Relaxed structures: Rh

One point defect at a time was put into pure Rh: Rh vacancy (site 2 of 2); O interstitial. The perfect cell has 36 atoms. Its lattice was held, and the atoms relaxed.

Rh (P63/mmc), relaxed in PBEsol:
{"group": "P6_3/mmc", "cell": {"a": 2.676, "c": 8.727}, "sites": [["Rh", "2a", 0, 0, 0], ["Rh", "2d", "1/3", "2/3", 0.75]]}

A neutral Rh vacancy (site 2 of 2) in Rh (P63/mmc), 36-atom cell, relaxed in PBEsol:
{"group": "P-6m2", "cell": {"a": 8.027, "c": 8.727}, "sites": [["Rh", "1a", 0, 0, 0], ["Rh", "1c", "1/3", "2/3", 0], ["Rh", "3k", 0.1077, 0.5539, 0.5], ["Rh", "3k", 0.111, 0.222, 0.5], ["Rh", "3k", 0.444, 0.222, 0.5], ["Rh", "6l", 0.3348, 0.0026, 0], ["Rh", "6n", 0.223, 0.446, 0.2494], ["Rh", "6n", 0.2241, 0.112, 0.2485], ["Rh", "6n", 0.5576, 0.1151, 0.2458]]}

A neutral Rh vacancy (site 2 of 2) in Rh (P63/mmc), 36-atom cell, relaxed in r2SCAN:
{"group": "P-6m2", "cell": {"a": 8.068, "c": 8.773}, "sites": [["Rh", "1c", "1/3", "2/3", 0], ["Rh", "1e", "2/3", "1/3", 0], ["Rh", "3k", 0.1112, 0.5556, 0.5], ["Rh", "3k", 0.1113, 0.2227, 0.5], ["Rh", "3k", 0.441, 0.2205, 0.5], ["Rh", "6l", 0.0013, 0.3316, 0], ["Rh", "6n", 0.2177, 0.1089, 0.2454], ["Rh", "6n", 0.2213, 0.4425, 0.2484], ["Rh", "6n", 0.5565, 0.113, 0.2492]]}

A neutral O interstitial in Rh (P63/mmc), 36-atom cell, relaxed in PBEsol:
{"group": "P3m1", "cell": {"a": 8.027, "c": 8.727}, "sites": [["O", "1b", "1/3", "2/3", 0.5677], ["Rh", "1a", 0, 0, 0.7502], ["Rh", "1b", "1/3", "2/3", 0.7831], ["Rh", "1c", "2/3", "1/3", 0.7478], ["Rh", "3d", 0.082, 0.541, 0.4866], ["Rh", "3d", 0.1051, 0.5525, 0.0045], ["Rh", "3d", 0.1103, 0.2205, 0.4985], ["Rh", "3d", 0.1113, 0.2227, 0.9975], ["Rh", "3d", 0.2211, 0.4422, 0.2469], ["Rh", "3d", 0.2218, 0.1109, 0.2473], ["Rh", "3d", 0.4434, 0.2217, 0.9966], ["Rh", "3d", 0.4444, 0.2222, 0.4975], ["Rh", "3d", 0.5581, 0.1163, 0.2443], ["Rh", "6e", 0, 0.3334, 0.7486]]}

A neutral O interstitial in Rh (P63/mmc), 36-atom cell, relaxed in r2SCAN:
{"group": "P3m1", "cell": {"a": 8.068, "c": 8.773}, "sites": [["O", "1b", "1/3", "2/3", 0.5675], ["Rh", "1a", 0, 0, 0.7506], ["Rh", "1b", "1/3", "2/3", 0.7835], ["Rh", "1c", "2/3", "1/3", 0.748], ["Rh", "3d", 0.0816, 0.5408, 0.4864], ["Rh", "3d", 0.1048, 0.5524, 0.0046], ["Rh", "3d", 0.1102, 0.2203, 0.4986], ["Rh", "3d", 0.1114, 0.2227, 0.9975], ["Rh", "3d", 0.2211, 0.4422, 0.2466], ["Rh", "3d", 0.2218, 0.1109, 0.2474], ["Rh", "3d", 0.4433, 0.2217, 0.9965], ["Rh", "3d", 0.4443, 0.2222, 0.4976], ["Rh", "3d", 0.5583, 0.1165, 0.2441], ["Rh", "6e", 0.0001, 0.3332, 0.7488]]}
